Crystal record: ScTaReZn (F-43m)

The starting structure is that of Ti2ReZn (Fm-3m), with Ti replaced by equal parts of Sc and Ta in one ordered arrangement.

We optimised the atoms and lattice with plane-wave PBEsol in VASP, keeping the symmetry. We then ran r2SCAN (VASP) on the result. For comparison we relaxed it with the machine-learned potential MACE-MPA-0.

Computing times, on virtual CPUs of a shared server
Method | k-points | One run
PBEsol (VASP) | 11×11×11 | 55 s on 1 CPU
r2SCAN (VASP) | 11×11×11 | 3.9 min on 1 CPU
MACE-MPA-0 | n/a | under 1 s on 1 CPU
One run is the wall time to compute the 4-atom cell from scratch, at fixed geometry with those k-points, plus any analysis of its bands, orbitals and charges, which differs between methods.

The density of states is a broadened average over interpolated bands, and can be 20% or more from the value at the Fermi level itself. The Fermi velocity is from interpolated bands, which at times puts it 10 to 20% too low.

The crystal is cubic (F-43m). Its primitive cell in extended XYZ format, in Å:
4
Lattice="0 3.195 3.195 3.195 0 3.195 3.195 3.195 0" pbc="T T T"
Sc 1.598 1.598 1.598
Zn 0 0 0
Ta 4.793 4.793 4.793
Re 3.195 3.195 3.195

Formation energy (eV/atom): PBEsol gives −0.160, MACE-MPA-0 gives −0.172
Volume per atom (Å³): PBEsol gives 16.31, MACE-MPA-0 gives 16.36
Bulk modulus (GPa): MACE-MPA-0 gives 171
Density of states at E_F (states/eV per atom): PBEsol gives 0.64, r2SCAN gives 0.56
Mean Fermi velocity (10⁵ m/s): PBEsol gives 3.3, r2SCAN gives 3.6

It has no band gap in PBEsol.

At 0 K, MACE-MPA-0 finds no imaginary vibration in a supercell of 32 atoms.